Relaxed structures: Mg8Ag8Zn15Ga

A second Ga atom was put on Zn sites at different distances from the first, in Ga-doped MgAgZn2. All runs used one cell of 32 atoms, in which the atoms and the lattice relaxed.

Mg8Ag8Zn15Ga (I-4m2), relaxed in r2SCAN:
{"group": "I-4m2", "cell": {"a": 8.096, "c": 15.721}, "sites": [["Ag", "8i", 0, 0.2485, 0.6235], ["Ag", "8i", 0, 0.2494, 0.1257], ["Ga", "2d", 0, 0.5, 0.75], ["Mg", "8i", 0, 0.2487, 0.8757], ["Mg", "8i", 0, 0.25, 0.3749], ["Zn", "2a", 0, 0, 0], ["Zn", "2b", 0, 0, 0.5], ["Zn", "2c", 0, 0.5, 0.25], ["Zn", "4e", 0, 0, 0.2505], ["Zn", "4f", 0, 0.5, 0.0009], ["Zn", "8g", 0.2492, 0.2492, 0], ["Zn", "8h", 0.249, 0.251, 0.25]]}

Mg8Ag8Zn15Ga (I-4m2), relaxed in PBEsol:
{"group": "I-4m2", "cell": {"a": 8.054, "c": 15.618}, "sites": [["Ag", "8i", 0, 0.2487, 0.6239], ["Ag", "8i", 0, 0.2496, 0.1254], ["Ga", "2d", 0, 0.5, 0.75], ["Mg", "8i", 0, 0.2483, 0.8758], ["Mg", "8i", 0, 0.2501, 0.3751], ["Zn", "2a", 0, 0, 0], ["Zn", "2b", 0, 0, 0.5], ["Zn", "2c", 0, 0.5, 0.25], ["Zn", "4e", 0, 0, 0.2505], ["Zn", "4f", 0, 0.5, 0.0005], ["Zn", "8g", 0.2495, 0.2495, 0], ["Zn", "8h", 0.2485, 0.2515, 0.25]]}

Mg4Ag4Zn7Ga (C2/m), close pair, relaxed in r2SCAN:
{"group": "C2/m", "cell": {"a": 11.436, "b": 11.46, "c": 9.767, "beta": 125.78}, "sites": [["Ag", "4i", 0.2455, 0.5, 0.7447], ["Ag", "4i", 0.2495, 0.5, 0.2472], ["Ag", "8j", 0.0003, 0.251, 0.2529], ["Ga", "4g", 0, 0.1269, 0], ["Mg", "4i", 0.0002, 0, 0.7486], ["Mg", "4i", 0.0002, 0.5, 0.25], ["Mg", "8j", 0.2485, 0.2492, 0.7482], ["Zn", "4g", 0, 0.3762, 0], ["Zn", "4h", 0, 0.1239, 0.5], ["Zn", "4h", 0, 0.3746, 0.5], ["Zn", "8j", 0.2487, 0.3745, 0.9989], ["Zn", "8j", 0.2495, 0.1244, 0.5011]]}

Mg4Ag4Zn7Ga (C2/m), close pair, relaxed in PBEsol:
{"group": "C2/m", "cell": {"a": 11.385, "b": 11.406, "c": 9.704, "beta": 125.89}, "sites": [["Ag", "4i", 0.2466, 0.5, 0.7463], ["Ag", "4i", 0.2498, 0.5, 0.2485], ["Ag", "8j", 0.0004, 0.251, 0.2526], ["Ga", "4g", 0, 0.1273, 0], ["Mg", "4i", 0.0004, 0, 0.7482], ["Mg", "4i", 0.0005, 0.5, 0.2505], ["Mg", "8j", 0.2481, 0.249, 0.7477], ["Zn", "4g", 0, 0.3766, 0], ["Zn", "4h", 0, 0.1242, 0.5], ["Zn", "4h", 0, 0.375, 0.5], ["Zn", "8j", 0.2482, 0.3746, 0.999], ["Zn", "8j", 0.2496, 0.1245, 0.5005]]}

Mg4Ag4Zn7Ga (Immm), middle pair, relaxed in r2SCAN:
{"group": "Immm", "cell": {"a": 8.097, "b": 8.106, "c": 15.82}, "sites": [["Ag", "4g", 0, 0.2539, 0], ["Ag", "4h", 0, 0.2508, 0.5], ["Ag", "8m", 0.2483, 0.5, 0.2484], ["Ga", "4i", 0, 0, 0.1253], ["Mg", "4e", 0.2476, 0.5, 0.5], ["Mg", "4f", 0.2499, 0, 0.5], ["Mg", "8l", 0, 0.2513, 0.2506], ["Zn", "4i", 0, 0, 0.3756], ["Zn", "4j", 0, 0.5, 0.1247], ["Zn", "4j", 0, 0.5, 0.3746], ["Zn", "16o", 0.2483, 0.2493, 0.375]]}

Mg4Ag4Zn7Ga (Immm), middle pair, relaxed in PBEsol:
{"group": "Immm", "cell": {"a": 8.061, "b": 8.071, "c": 15.69}, "sites": [["Ag", "4g", 0, 0.2465, 0], ["Ag", "4h", 0, 0.2496, 0.5], ["Ag", "8m", 0.2488, 0, 0.2491], ["Ga", "4j", 0, 0.5, 0.125], ["Mg", "4e", 0.2497, 0.5, 0.5], ["Mg", "4f", 0.2468, 0, 0.5], ["Mg", "8l", 0, 0.2482, 0.2506], ["Zn", "4i", 0, 0, 0.1248], ["Zn", "4i", 0, 0, 0.3746], ["Zn", "4j", 0, 0.5, 0.3752], ["Zn", "16o", 0.2482, 0.2515, 0.375]]}

Mg4Ag4Zn7Ga (C2), far pair, relaxed in r2SCAN:
{"group": "C2", "cell": {"a": 9.773, "b": 11.45, "c": 4.886, "beta": 108.25}, "sites": [["Ag", "2a", 0, 0.2496, 0], ["Ag", "2a", 0, 0.7481, 0], ["Ag", "4c", 0.2473, 0.5011, 0.5031], ["Ga", "2b", 0, 0.8757, 0.5], ["Mg", "2a", 0, 0.0012, 0], ["Mg", "2a", 0, 0.5, 0], ["Mg", "4c", 0.2487, 0.2495, 0.5001], ["Zn", "2b", 0, 0.126, 0.5], ["Zn", "2b", 0, 0.3744, 0.5], ["Zn", "2b", 0, 0.624, 0.5], ["Zn", "4c", 0.2485, 0.375, 0.9998], ["Zn", "4c", 0.2496, 0.125, 0.9974]]}

Mg4Ag4Zn7Ga (C2), far pair, relaxed in PBEsol:
{"group": "C2", "cell": {"a": 9.705, "b": 11.397, "c": 4.854, "beta": 108.08}, "sites": [["Ag", "2a", 0, 0.2498, 0], ["Ag", "2a", 0, 0.7483, 0], ["Ag", "4c", 0.2481, 0.5009, 0.5017], ["Ga", "2b", 0, 0.8753, 0.5], ["Mg", "2a", 0, 0.0016, 0], ["Mg", "2a", 0, 0.4999, 0], ["Mg", "4c", 0.2485, 0.2493, 0.4996], ["Zn", "2b", 0, 0.1265, 0.5], ["Zn", "2b", 0, 0.3748, 0.5], ["Zn", "2b", 0, 0.6235, 0.5], ["Zn", "4c", 0.2483, 0.375, 0.9982], ["Zn", "4c", 0.2499, 0.125, 0.9982]]}
